Relaxed structures: HfSi2N4

In HfSi2N4, one N atom in 16 (site 1 of 4) was replaced by C or O. All runs used one cell of 28 atoms, in which the atoms and the lattice relaxed.

C substituting for N (site 1 of 4) in HfSi2N4 (Cc), 1 in 16, spin-polarized, relaxed in PBE (VASP):
28
Lattice="6.2839 0.0131 -0.3032 -0.2111 4.884 5.0237 -0.2313 -4.8868 5.0257" pbc="T T T"
Si 4.671 -0.589 0.608
N 1.543 0.217 2.339
N 4.565 -0.221 2.42
N 3.427 2.309 2.968
N 0.366 -2.586 3.22
Si 2.985 0.59 3.177
Si 5.462 -1.385 3.54
Hf 5.7 1.652 3.65
Si 2.27 3.469 3.676
Hf 2.64 -3.293 3.777
N 4.306 -2.327 4.299
N 1.105 2.554 4.467
N 3.04 4.604 4.747
N 5.983 -4.671 4.869
N -0.119 -0.227 4.927
N 2.91 0.28 4.992
N 4.949 2.597 5.471
C 1.818 -2.314 5.619
Si 1.32 -0.533 5.813
Si 3.768 1.435 6.116
Hf 4.044 -1.596 6.187
Si 0.56 -3.513 6.279
Hf 0.899 3.239 6.396
N 5.68 -2.572 6.767
N 2.595 2.346 6.892
N 4.484 0.284 7.211
N 1.179 -0.203 7.623
Si 5.914 0.61 8.095

O substituting for N (site 1 of 4) in HfSi2N4 (Cc), 1 in 16, spin-polarized, relaxed in PBE (VASP):
28
Lattice="6.2602 -0.0013 -0.2788 -0.2006 4.887 5.057 -0.2004 -4.834 5.0066" pbc="T T T"
Si 4.648 -0.604 0.647
N 1.605 0.267 2.31
N 4.558 -0.207 2.449
N 3.459 2.317 3.008
N 0.355 -2.542 3.198
Si 3.016 0.608 3.219
Si 5.417 -1.394 3.554
Hf 2.559 -3.234 3.737
Hf 5.697 1.637 3.689
Si 2.309 3.471 3.714
N 4.226 -2.292 4.351
N 1.14 2.544 4.494
N 3.038 4.626 4.795
N 6.015 -4.613 4.881
N -0.088 -0.253 4.926
N 2.883 0.226 5.045
N 4.939 2.594 5.496
O 1.734 -2.257 5.611
Si 1.333 -0.496 5.825
Si 3.778 1.43 6.14
Si 0.596 -3.467 6.275
Hf 4.093 -1.562 6.264
Hf 0.889 3.273 6.391
N 5.783 -2.466 6.781
N 2.605 2.351 6.917
N 4.524 0.303 7.239
N 1.24 -0.184 7.611
Si -0.323 0.648 8.419
